Relaxed structures: Ca2Au3InGa4

The amount of Cd in Ca2Au3InGa4 was varied, by putting it in place of one Ga atom (site 1 of 3) in cells of 50, 20 and 10 atoms. In each cell the atoms and the lattice relaxed.

Ca2Au3InGa4 (P-4m2), relaxed in MS2 (GPAW):
{"group": "P-4m2", "cell": {"a": 4.237, "c": 11.426}, "sites": [["Au", "1a", 0, 0, 0], ["Au", "2g", 0, 0.5, 0.366], ["Ca", "2g", 0, 0.5, 0.7449], ["Ga", "1c", 0.5, 0.5, 0.5], ["Ga", "1d", 0, 0, 0.5], ["Ga", "2g", 0, 0.5, 0.1469], ["In", "1b", 0.5, 0.5, 0]]}

Cd substituting for Ga (site 1 of 3) in Ca2Au3InGa4 (P-4m2), 5% Cd, relaxed in r2SCAN (our DFT code):
{"group": "P-4", "cell": {"a": 9.556, "c": 11.434}, "sites": [["Au", "1a", 0, 0, 0], ["Au", "2g", 0, 0.5, 0.3651], ["Au", "4h", 0.1012, 0.1993, 0.6343], ["Au", "4h", 0.1996, 0.3998, 0.9995], ["Au", "4h", 0.2864, 0.6068, 0.636], ["Ca", "2g", 0, 0.5, 0.7451], ["Ca", "4h", 0.0986, 0.1996, 0.2553], ["Ca", "4h", 0.2986, 0.601, 0.2556], ["Cd", "1d", 0.5, 0.5, 0.5], ["Ga", "1b", 0, 0, 0.5], ["Ga", "2g", 0, 0.5, 0.146], ["Ga", "4h", 0.0941, 0.7013, 0.4972], ["Ga", "4h", 0.0995, 0.1999, 0.8536], ["Ga", "4h", 0.2001, 0.3995, 0.4997], ["Ga", "4h", 0.3009, 0.6, 0.8537], ["In", "1c", 0.5, 0.5, 0], ["In", "4h", 0.1006, 0.7, 0.9998]]}

Cd substituting for Ga (site 1 of 3) in Ca2Au3InGa4 (P-4m2), 5% Cd, relaxed in PBEsol (our DFT code):
{"group": "P-4", "cell": {"a": 9.465, "c": 11.445}, "sites": [["Au", "1a", 0, 0, 0], ["Au", "2g", 0, 0.5, 0.3652], ["Au", "4h", 0.1002, 0.2005, 0.6349], ["Au", "4h", 0.1994, 0.4, 0.9997], ["Au", "4h", 0.2869, 0.6067, 0.6376], ["Ca", "2g", 0, 0.5, 0.7461], ["Ca", "4h", 0.0982, 0.1994, 0.2551], ["Ca", "4h", 0.2997, 0.6006, 0.2558], ["Cd", "1d", 0.5, 0.5, 0.5], ["Ga", "1b", 0, 0, 0.5], ["Ga", "2g", 0, 0.5, 0.1473], ["Ga", "4h", 0.0958, 0.7016, 0.497], ["Ga", "4h", 0.0994, 0.2003, 0.8531], ["Ga", "4h", 0.2012, 0.4001, 0.4998], ["Ga", "4h", 0.3007, 0.6004, 0.8539], ["In", "1c", 0.5, 0.5, 0], ["In", "4h", 0.1002, 0.7002, 0.0006]]}

Cd substituting for Ga (site 1 of 3) in Ca2Au3InGa4 (P-4m2), 12.5% Cd, relaxed in r2SCAN (our DFT code):
{"group": "I-42m", "cell": {"a": 6.062, "c": 22.952}, "sites": [["Au", "4d", 0, 0.5, 0.25], ["Au", "8i", 0.2367, 0.2367, 0.0693], ["Ca", "8i", 0.2479, 0.2479, 0.3758], ["Cd", "2b", 0, 0, 0.5], ["Ga", "2a", 0, 0, 0], ["Ga", "4c", 0, 0.5, 0], ["Ga", "8i", 0.2489, 0.2489, 0.6777], ["In", "4e", 0, 0, 0.2496]]}

Cd substituting for Ga (site 1 of 3) in Ca2Au3InGa4 (P-4m2), 12.5% Cd, relaxed in PBEsol (our DFT code):
{"group": "I-42m", "cell": {"a": 5.98, "c": 23.104}, "sites": [["Au", "4d", 0, 0.5, 0.25], ["Au", "8i", 0.2364, 0.2364, 0.0701], ["Ca", "8i", 0.2469, 0.2469, 0.3755], ["Cd", "2b", 0, 0, 0.5], ["Ga", "2a", 0, 0, 0], ["Ga", "4c", 0, 0.5, 0], ["Ga", "8i", 0.2497, 0.2497, 0.6774], ["In", "4e", 0, 0, 0.2499]]}

Cd substituting for Ga (site 1 of 3) in Ca2Au3InGa4 (P-4m2), 25% Cd, relaxed in r2SCAN (our DFT code):
10
Lattice="0 4.2718 0 -4.2718 0 0 0 0 11.7536" pbc="T T T"
Au 0 0 0
In -2.136 2.136 0
Ga -2.136 0 1.659
Ca 0 2.136 2.91
Au -2.136 0 4.145
Ga 0 0 5.877
Cd -2.136 2.136 5.877
Au 0 2.136 7.608
Ca -2.136 0 8.843
Ga 0 2.136 10.095

Cd substituting for Ga (site 1 of 3) in Ca2Au3InGa4 (P-4m2), 25% Cd, relaxed in PBEsol (our DFT code):
10
Lattice="0 4.2177 0 -4.2177 0 0 0 0 11.7935" pbc="T T T"
Au 0 0 0
In -2.109 2.109 0
Ga -2.109 0 1.679
Ca 0 2.109 2.936
Au -2.109 0 4.156
Ga 0 0 5.897
Cd -2.109 2.109 5.897
Au 0 2.109 7.638
Ca -2.109 0 8.857
Ga 0 2.109 10.115

Cd substituting for Ga (site 1 of 3) in Ca2Au3InGa4 (P-4m2), 25% Cd, relaxed in MS2 (GPAW):
10
Lattice="0 4.2363 0 -4.2363 0 0 0 0 11.7853" pbc="T T T"
Au 0 0 0
In -2.118 2.118 0
Ga -2.118 0 1.671
Ca 0 2.118 2.934
Au -2.118 0 4.164
Ga 0 0 5.893
Cd -2.118 2.118 5.893
Au 0 2.118 7.621
Ca -2.118 0 8.851
Ga 0 2.118 10.114
